Hexagonal RhPtCu6 from first principles

The starting structure is that of RhCu3 (P6_3/mmc), with half of the Rh replaced by Pt in one ordered arrangement.

PBE: plane-wave DFT (GPAW), gave the structure
SevenNet-l3i5: machine-learned potential, relaxed for itself

Computing times, on virtual CPUs of a shared server
Method | k-points | One run
PBE (GPAW) | 8×8×9 | 1.9 min on 4 CPUs
SevenNet-l3i5 | n/a | under 1 s on 1 CPU
One run is the wall time to compute the 8-atom cell from scratch, at fixed geometry with those k-points, plus any analysis of its bands, orbitals and charges, which differs between methods.

The density of states is a broadened average over interpolated bands, and can be 20% or more from the value at the Fermi level itself.

data_RhPtCu6
_symmetry_space_group_name_H-M 'P-6m2'
_symmetry_Int_Tables_number 187
_cell_length_a 5.279
_cell_length_b 5.279
_cell_length_c 4.273
_cell_angle_alpha 90
_cell_angle_beta 90
_cell_angle_gamma 120
loop_
_atom_site_label
_atom_site_fract_x
_atom_site_fract_y
_atom_site_fract_z
Cu1 0.3265 0.1633 0.5
Cu2 0.1656 0.3312 0
Rh1 0.3333 0.6667 0.5
Pt1 0.6667 0.3333 0

At 0 K, SevenNet-l3i5 finds no imaginary vibration in a supercell of 64 atoms.

Property | PBE | SevenNet-l3i5
Formation energy (eV/atom) | −0.026 | −0.061
Volume per atom (Å³) | 12.89 | 12.70
Bulk modulus (GPa) | n/a | 171
Density of states at E_F (states/eV per atom) | 0.57 | n/a

It has no band gap in PBE, and the states at the Fermi level are mainly Cu d and Rh d.